Relaxed structures: Ni5SnSe2

Sheets with different numbers of (001) layers were taken from layered Ni5SnSe2, stacked as in the bulk. Indices refer to the conventional cell of the ordered crystal (I4/mmm). Each sheet stands free in vacuum, and its atoms and in-plane lattice relaxed.

Ni5SnSe2 (I4/mmm), relaxed in rVV10 (VASP):
{"group": "I4/mmm", "cell": {"a": 3.742, "c": 18.316}, "sites": [["Ni", "2a", 0, 0, 0], ["Ni", "8g", 0, 0.5, 0.1035], ["Se", "4e", 0, 0, 0.1824], ["Sn", "2b", 0, 0, 0.5]]}

Ni5SnSe2 (I4/mmm), relaxed in LDA (our DFT code):
{"group": "I4/mmm", "cell": {"a": 3.613, "c": 17.681}, "sites": [["Ni", "2a", 0, 0, 0], ["Ni", "8g", 0, 0.5, 0.104], ["Se", "4e", 0, 0, 0.1835], ["Sn", "2b", 0, 0, 0.5]]}

A sheet of Ni5SnSe2 (I4/mmm), 1 layer, relaxed in r2SCAN+rVV10 (our DFT code):
8
Lattice="3.6527 0 0 0 3.6527 0 0 0 19.6746" pbc="T T F"
Se 0 0 6.561
Ni 1.826 0 7.983
Ni 0 1.826 7.983
Ni 0 0 9.837
Sn 1.826 1.826 9.837
Ni 1.826 0 11.691
Ni 0 1.826 11.691
Se 0 0 13.113

A sheet of Ni5SnSe2 (I4/mmm), 1 layer, relaxed in rVV10 (VASP):
8
Lattice="3.736 0 0 0 3.736 0 0 0 19.6746" pbc="T T F"
Se 0 0 6.49
Ni 1.868 0 7.937
Ni 0 1.868 7.937
Ni 0 0 9.837
Sn 1.868 1.868 9.837
Ni 1.868 0 11.737
Ni 0 1.868 11.737
Se 0 0 13.184

A sheet of Ni5SnSe2 (I4/mmm), 1 layer, relaxed in LDA (our DFT code):
8
Lattice="3.615 0 0 0 3.615 0 0 0 19.6746" pbc="T T F"
Se 0 0 6.605
Ni 1.807 0 8.001
Ni 0 1.807 8.001
Ni 0 0 9.837
Sn 1.807 1.807 9.837
Ni 1.807 0 11.673
Ni 0 1.807 11.673
Se 0 0 13.07

A sheet of Ni5SnSe2 (I4/mmm), 2 layers, relaxed in r2SCAN+rVV10 (our DFT code) (doubtful):
16
Lattice="3.6562 0 0 0 3.6562 0 0 0 28.8326" pbc="T T F"
Se 0 0 6.606
Ni 1.828 0 8.027
Ni 0 1.828 8.027
Ni 0 0 9.88
Sn 1.828 1.828 9.879
Ni 1.828 0 11.731
Ni 0 1.828 11.731
Se 0 0 13.149
Se 1.828 1.828 15.683
Ni 1.828 0 17.101
Ni 0 1.828 17.101
Sn 0 0 18.953
Ni 1.828 1.828 18.953
Ni 1.828 0 20.806
Ni 0 1.828 20.806
Se 1.828 1.828 22.226

A sheet of Ni5SnSe2 (I4/mmm), 2 layers, relaxed in rVV10 (VASP):
16
Lattice="3.7384 0 0 0 3.7384 0 0 0 28.8326" pbc="T T F"
Se 0 0 6.476
Ni 1.869 0 7.922
Ni 0 1.869 7.922
Ni 0 0 9.821
Sn 1.869 1.869 9.821
Ni 1.869 0 11.718
Ni 0 1.869 11.718
Se 0 0 13.164
Se 1.869 1.869 15.668
Ni 1.869 0 17.114
Ni 0 1.869 17.114
Sn 0 0 19.012
Ni 1.869 1.869 19.012
Ni 1.869 0 20.911
Ni 0 1.869 20.911
Se 1.869 1.869 22.357

A sheet of Ni5SnSe2 (I4/mmm), 2 layers, relaxed in LDA (our DFT code):
16
Lattice="3.614 0 0 0 3.614 0 0 0 28.8326" pbc="T T F"
Se 0 0 6.76
Ni 1.807 0 8.157
Ni 0 1.807 8.157
Ni 0 0 9.994
Sn 1.807 1.807 9.995
Ni 1.807 0 11.832
Ni 0 1.807 11.832
Se 0 0 13.235
Se 1.807 1.807 15.598
Ni 1.807 0 17.001
Ni 0 1.807 17.001
Sn 0 0 18.837
Ni 1.807 1.807 18.838
Ni 1.807 0 20.675
Ni 0 1.807 20.675
Se 1.807 1.807 22.073
